Relaxed structures: ScVAl2

Films of ScVAl2 with (110) faces were cut to different thicknesses. Each has the bulk's composition, and bare surfaces. Indices refer to the conventional cell of the ordered crystal (Pmmm). The in-plane lattice was held at the bulk's, and all atoms relaxed.

The (110) surface of ScVAl2 (Pmmm), 4.6 Å film, relaxed in PBEsol (Quantum ESPRESSO):
8
Lattice="5.8508 0 0 0 4.8239 0 0 0 15.2874" pbc="T T F"
Sc 0 0.648 6.257
Al 1.528 3.028 6.499
Al 4.323 3.028 6.499
V 2.925 0.524 6.798
V 2.925 4.12 8.49
Al 1.528 1.616 8.789
Al 4.323 1.616 8.789
Sc 0 3.997 9.031

The (110) surface of ScVAl2 (Pmmm), 6.9 Å film, relaxed in PBEsol (Quantum ESPRESSO):
12
Lattice="5.8508 0 0 0 4.8239 0 0 0 17.5748" pbc="T T F"
Sc 0 0.724 6.23
Al 1.61 3.064 6.456
Al 4.241 3.064 6.456
V 2.925 0.597 6.878
Al 1.43 1.488 8.787
Al 4.421 1.488 8.787
Sc 0 3.9 8.787
V 2.925 3.9 8.787
V 2.925 2.38 10.697
Al 1.61 4.737 11.119
Al 4.241 4.737 11.119
Sc 0 2.253 11.345

The (110) surface of ScVAl2 (Pmmm), 9.1 Å film, relaxed in PBEsol (Quantum ESPRESSO):
16
Lattice="5.8508 0 0 0 4.8239 0 0 0 19.8622" pbc="T T F"
Sc 0 0.653 6.178
Al 1.613 2.994 6.444
Al 4.238 2.994 6.444
V 2.925 0.495 6.835
Sc 0 3.904 8.717
Al 1.541 1.468 8.787
Al 4.31 1.468 8.787
V 2.925 3.851 8.761
Sc 0 2.23 11.145
V 2.925 2.283 11.101
Al 1.541 4.665 11.075
Al 4.31 4.665 11.075
V 2.925 0.815 13.027
Al 1.613 3.139 13.418
Al 4.238 3.139 13.418
Sc 0 0.656 13.685
